Relaxed structures: Ba3Zr2O7

Shear strain was applied to Ba3Zr2O7 between [110] and [001]. The strain is the decrease of the right angle between them, in hundredths of a radian. Only the atoms relaxed in the strained cells.

Ba3Zr2O7 (I4/mmm), +1.5% shear strain between [110] and [001], relaxed in PBEsol (VASP):
{"group": "C2/m", "cell": {"a": 5.924, "b": 5.923, "c": 11.245, "beta": 104.41}, "sites": [["Ba", "2a", 0, 0, 0], ["Ba", "4i", 0.1832, 0, 0.3713], ["O", "2b", 0, 0.5, 0], ["O", "4i", 0.187, 0.5, 0.3862], ["O", "8j", 0.1559, 0.25, 0.8078], ["Zr", "4i", 0.0957, 0.5, 0.1945]]}

Ba3Zr2O7 (I4/mmm), +3% shear strain between [110] and [001], relaxed in PBEsol (VASP):
{"group": "C2/m", "cell": {"a": 5.924, "b": 5.923, "c": 11.202, "beta": 103.61}, "sites": [["Ba", "2a", 0, 0, 0], ["Ba", "4i", 0.1809, 0, 0.3714], ["O", "2b", 0, 0.5, 0], ["O", "4i", 0.1812, 0.5, 0.3862], ["O", "8j", 0.1577, 0.25, 0.8078], ["Zr", "4i", 0.0943, 0.5, 0.1946]]}

Ba3Zr2O7 (I4/mmm), +4.5% shear strain between [110] and [001], relaxed in PBEsol (VASP):
{"group": "C2/m", "cell": {"a": 5.925, "b": 5.923, "c": 11.161, "beta": 102.8}, "sites": [["Ba", "2a", 0, 0, 0], ["Ba", "4i", 0.1789, 0, 0.3717], ["O", "2b", 0, 0.5, 0], ["O", "4i", 0.1754, 0.5, 0.3863], ["O", "8j", 0.1594, 0.25, 0.8077], ["Zr", "4i", 0.0929, 0.5, 0.1946]]}
